Relaxed structures: W3VS7Te

In W3VS7Te, the spins of the V atoms were started parallel, alternating in sign from one plane of V to the next, or absent. Indices refer to the conventional cell of the ordered crystal (P3m1). The atoms, the lattice and the sizes of the moments relaxed in each state.

W3VS7Te (P3m1), spins ferromagnetic, relaxed in rev-vdW-DF2 (VASP):
{"group": "P3m1", "cell": {"a": 3.208, "c": 25.083}, "sites": [["S", "1a", 0, 0, 0.3191], ["S", "1a", 0, 0, 0.4439], ["S", "1a", 0, 0, 0.8111], ["S", "1a", 0, 0, 0.9358], ["S", "1b", "1/3", "2/3", 0.055], ["S", "1b", "1/3", "2/3", 0.5651], ["S", "1b", "1/3", "2/3", 0.6899], ["Te", "1b", "1/3", "2/3", 0.1875], ["V", "1a", 0, 0, 0.11], ["W", "1a", 0, 0, 0.6275], ["W", "1b", "1/3", "2/3", 0.3815], ["W", "1b", "1/3", "2/3", 0.8735]]}

W3VS7Te (P3m1), spins alternating (0001) planes, relaxed in rev-vdW-DF2 (VASP):
{"group": "P3m1", "cell": {"a": 3.208, "c": 25.078}, "sites": [["S", "1a", 0, 0, 0.3101], ["S", "1a", 0, 0, 0.4349], ["S", "1a", 0, 0, 0.945], ["S", "1c", "2/3", "1/3", 0.0642], ["S", "1c", "2/3", "1/3", 0.1889], ["S", "1c", "2/3", "1/3", 0.5561], ["S", "1c", "2/3", "1/3", 0.6809], ["Te", "1a", 0, 0, 0.8124], ["V", "1c", "2/3", "1/3", 0.89], ["W", "1a", 0, 0, 0.1265], ["W", "1a", 0, 0, 0.6185], ["W", "1c", "2/3", "1/3", 0.3725]]}

W3VS7Te (started in P3m1), spins alternating (10-10) planes, relaxed in rev-vdW-DF2 (VASP):
{"group": "Cm", "cell": {"a": 5.558, "b": 3.209, "c": 25.067, "beta": 90.0}, "sites": [["S", "2a", 0.0001, 0, 0.3101], ["S", "2a", 0.0001, 0, 0.4349], ["S", "2a", 0.3334, 0, 0.5563], ["S", "2a", 0.3334, 0, 0.6812], ["S", "2a", 0.3335, 0, 0.0641], ["S", "2a", 0.3335, 0, 0.1888], ["S", "2a", 0.4995, 0.5, 0.9443], ["Te", "2a", 0.4999, 0.5, 0.8123], ["V", "2a", 0.3331, 0, 0.8901], ["W", "2a", 0, 0, 0.6187], ["W", "2a", 0.0002, 0, 0.1264], ["W", "2a", 0.3335, 0, 0.3726]]}

W3VS7Te (P3m1), no spin, relaxed in rev-vdW-DF2 (VASP):
{"group": "P3m1", "cell": {"a": 3.208, "c": 25.078}, "sites": [["S", "1a", 0, 0, 0.319], ["S", "1a", 0, 0, 0.4438], ["S", "1a", 0, 0, 0.8111], ["S", "1a", 0, 0, 0.9359], ["S", "1b", "1/3", "2/3", 0.0555], ["S", "1b", "1/3", "2/3", 0.5651], ["S", "1b", "1/3", "2/3", 0.6899], ["Te", "1b", "1/3", "2/3", 0.1875], ["V", "1a", 0, 0, 0.1098], ["W", "1a", 0, 0, 0.6275], ["W", "1b", "1/3", "2/3", 0.3814], ["W", "1b", "1/3", "2/3", 0.8735]]}
